Relaxed structures: Co2NiCu3

The amount of Ga in Co2NiCu3 was varied, by putting it in place of one Ni atom (next to 6 Cu and 6 Ni) in cells of 36 and 24 atoms. In each cell the atoms and the lattice relaxed.

Co2NiCu3 (P3m1), spin-polarized, relaxed in PBEsol:
{"group": "P3m1", "cell": {"a": 2.468, "c": 24.652}, "sites": [["Co", "1a", 0, 0, 0.9169], ["Co", "1b", "1/3", "2/3", 0.1701], ["Co", "1b", "1/3", "2/3", 0.3301], ["Co", "1b", "1/3", "2/3", 0.4988], ["Cu", "1a", 0, 0, 0.5826], ["Cu", "1b", "1/3", "2/3", 0.0007], ["Cu", "1b", "1/3", "2/3", 0.6673], ["Cu", "1b", "1/3", "2/3", 0.833], ["Cu", "1c", "2/3", "1/3", 0.0857], ["Cu", "1c", "2/3", "1/3", 0.4148], ["Ni", "1a", 0, 0, 0.2501], ["Ni", "1c", "2/3", "1/3", 0.75]]}

Ga substituting for Ni (next to 6 Cu and 6 Ni) in Co2NiCu3 (P3m1), 16.7% Ga, spin-polarized, relaxed in PBEsol:
{"group": "P31m", "cell": {"a": 4.283, "c": 24.771}, "sites": [["Co", "3c", 0, 0.333, 0.9185], ["Co", "3c", 0, 0.6661, 0.4975], ["Co", "3c", 0, 0.6666, 0.3297], ["Co", "3c", 0, 0.6666, 0.1706], ["Cu", "1a", 0, 0, 0.0865], ["Cu", "1a", 0, 0, 0.4139], ["Cu", "2b", "1/3", "2/3", 0.0865], ["Cu", "2b", "1/3", "2/3", 0.4139], ["Cu", "3c", 0, 0.3326, 0.5809], ["Cu", "3c", 0, 0.664, 0.6652], ["Cu", "3c", 0, 0.6643, 0.8351], ["Cu", "3c", 0, 0.6666, 0.0019], ["Ga", "1a", 0, 0, 0.7502], ["Ni", "2b", "1/3", "2/3", 0.7501], ["Ni", "3c", 0, 0.3333, 0.2501]]}

Ga substituting for Ni (next to 6 Cu and 6 Ni) in Co2NiCu3 (P3m1), 25% Ga, spin-polarized, relaxed in PBEsol:
24
Lattice="2.4868 0 0 -1.2434 2.1536 0 0 0 49.4563" pbc="T T T"
Cu 1.243 0.718 2.058
Co 0 1.436 4.133
Ni 0 0 6.097
Co 0 1.436 8.062
Cu 1.243 0.718 10.142
Co 0 1.436 12.206
Cu 0 0 14.263
Cu 0 1.436 16.351
Ga 1.243 0.718 18.55
Cu 0 1.436 20.75
Co 0 0 22.817
Cu 0 1.436 24.874
Cu 1.243 0.718 26.959
Co 0 1.436 29.035
Ni 0 0 30.999
Co 0 1.436 32.964
Cu 1.243 0.718 35.044
Co 0 1.436 37.107
Cu 0 0 39.164
Cu 0 1.436 41.245
Ni 1.243 0.718 43.275
Cu 0 1.436 45.311
Co 0 0 47.371
Cu 0 1.436 49.428
